Trigonal MgFeTe2 from first principles

MgFeTe2 was modelled from MgMnTe2 (P3m1; itself made from MgTe by substitution) by replacing Mn by Fe.

PBEsol: plane-wave DFT (VASP), gave the structure
PET-OMat-S: machine-learned potential, relaxed for itself

Computing times, on virtual CPUs of a shared server
Method | k-points | One run
PBEsol (VASP) | 9×9×2 | 5.2 min on 12 CPUs
PET-OMat-S | n/a | under 1 s on 1 CPU
One run is the wall time to compute the 12-atom cell from scratch, at fixed geometry with those k-points, plus any analysis of its bands, orbitals and charges, which differs between methods.

The density of states is a broadened average over interpolated bands, and can be 20% or more from the value at the Fermi level itself. The orbitals' densities at the program's own Fermi level add up to more than the PBEsol density of states. Two such values in three are over 10% too low, and some by half. The spins were started parallel, and another order may lie lower.

The crystal is trigonal, P3m1 (No. 156), with a = 4.387 Å, c = 21.302 Å. Its sites are Mg 1b (1/3, 2/3, 0.1606), 1c (2/3, 1/3, 0.6782), 1b (1/3, 2/3, 0.4978); Fe 1c (2/3, 1/3, 0.3247), 1c (2/3, 1/3, 0.9863), 1b (1/3, 2/3, 0.8426); Te 1c (2/3, 1/3, 0.1095), 1b (1/3, 2/3, 0.2921), 1c (2/3, 1/3, 0.4470), 1b (1/3, 2/3, 0.6282), 1c (2/3, 1/3, 0.8103), 1b (1/3, 2/3, 0.9628).

Property | Method and value
Formation energy (eV/atom) | PBEsol gives −0.141, PET-OMat-S gives −0.252
Spin moment per atom (μB) | PBEsol gives 0.91
Volume per atom (Å³) | PBEsol gives 29.59, PET-OMat-S gives 31.70
Bulk modulus (GPa) | PET-OMat-S gives 38
Density of states within 0.4 eV of E_F (states/eV per atom) | PBEsol gives 0.95

It has no band gap in PBEsol, and the states at the Fermi level are mainly Fe d.

At 0 K, PET-OMat-S finds no imaginary vibration in a supercell of 48 atoms.